Crystal record: Lu2H2Cl3I (P3m1)

Lu2H2Cl3I was built from La2H2Cl3I (P3m1) by replacing La by Lu.

Method
rVV10: plane-wave DFT (our DFT code), gave the structure
HSE06+D3(BJ): hybrid DFT (VASP), at the rVV10 geometry
r2SCAN+D3(BJ): meta-GGA DFT (VASP), relaxed for itself
SCAN0: hybrid DFT (VASP), at the rVV10 geometry

Computing times, on virtual CPUs of a shared AMD EPYC server
Method | k-points | One run
rVV10 (our DFT code) | 7×7×2 | 40 s on 1 CPU
r2SCAN+D3(BJ) (VASP) | 7×7×2 | not given
HSE06+D3(BJ) (VASP) | 4×4×1 | not given
SCAN0 (VASP) | 4×4×1 | not given
HSE06+D3(BJ) (our DFT code) | 5×5×2 | 1.7 min on 2 CPUs
One run is the wall time to compute the 8-atom cell from scratch, at fixed geometry with those k-points, plus any analysis of its bands, orbitals and charges, which differs between methods. Semilocal runs correct the energies, forces and stresses of HSE06+D3(BJ) (our DFT code) for a coarse k-mesh, and a single run's time leaves them out.

Spin-orbit coupling is left out of the properties listed below, though the crystal holds I. The formation energy's elemental references include the I2 molecule. SCAN0 is a global hybrid on the meta-GGA SCAN. SCAN0 typically makes a semiconductor's gap 0.7 eV too wide. The geometry comes from the rVV10 functional, which tends to make lattice constants too large, by up to about 3%.

Structure
The crystal is trigonal (P3m1). Its primitive cell in extended XYZ format, in Å:
8
Lattice="3.7417 0 0 -1.8708 3.2404 0 0 0 13.4957" pbc="T T T"
H 0 2.16 6.471
H 1.871 1.08 0.072
Cl 0 2.16 1.847
Cl 1.871 1.08 4.732
Cl 1.871 1.08 8.209
I 0 2.16 11.436
Lu 0 0 0.127
Lu 0 0 6.464

Properties
Band gap (eV): rVV10 gives 2.61, HSE06+D3(BJ) gives 3.83, r2SCAN+D3(BJ) gives 3.30, SCAN0 gives 4.74
Formation energy (eV/atom): rVV10 gives −1.722, r2SCAN+D3(BJ) gives −1.864
Volume per atom (Å³): rVV10 gives 20.45, r2SCAN+D3(BJ) gives 20.13
Bulk modulus (GPa): r2SCAN+D3(BJ) gives 32
Harmonic-mean electron mass (m_e): r2SCAN+D3(BJ) gives 0.980
Harmonic-mean hole mass (m_e): r2SCAN+D3(BJ) gives 0.81

In rVV10 the gap is direct; the valence edge is mainly I p; the conduction edge is mainly Lu d and Lu s. TM in the program VASP has no result, as it failed a test of convergence.

Stability
At 0 K, rVV10 finds no imaginary vibration at the zone centre.